Relaxed structures: Sn2GeSiO8

In Sn2GeSiO8, every Sn atom was replaced by Zr, Hf or Pb. Each began in the structure of Sn2GeSiO8, and the atoms and the lattice relaxed within its symmetry.

Zr2GeSiO8 (P3m1), unstable to distortion according to a learned potential, relaxed in PBEsol (VASP):
{"group": "P3m1", "cell": {"a": 5.672, "c": 10.267}, "sites": [["Ge", "1b", "1/3", "2/3", 0.9545], ["O", "1a", 0, 0, 0.2096], ["O", "1b", "1/3", "2/3", 0.786], ["O", "3d", 0.1605, 0.3211, 0.0031], ["O", "3d", 0.1668, 0.3336, 0.4978], ["Si", "1a", 0, 0, 0.0515], ["Zr", "1a", 0, 0, 0.4028], ["Zr", "1b", "1/3", "2/3", 0.5931]]}

Pb2GeSiO8 (P3m1), held on the lattice of Sn2GeSiO8, relaxed in PBEsol (VASP):
{"group": "P3m1", "cell": {"a": 5.701, "c": 9.889}, "sites": [["Ge", "1b", "1/3", "2/3", 0.9759], ["O", "1a", 0, 0, 0.217], ["O", "1b", "1/3", "2/3", 0.802], ["O", "3d", 0.1592, 0.3184, 0.0077], ["O", "3d", 0.1901, 0.3802, 0.4664], ["Pb", "1a", 0, 0, 0.4175], ["Pb", "1b", "1/3", "2/3", 0.6067], ["Si", "1a", 0, 0, 0.0586]]}
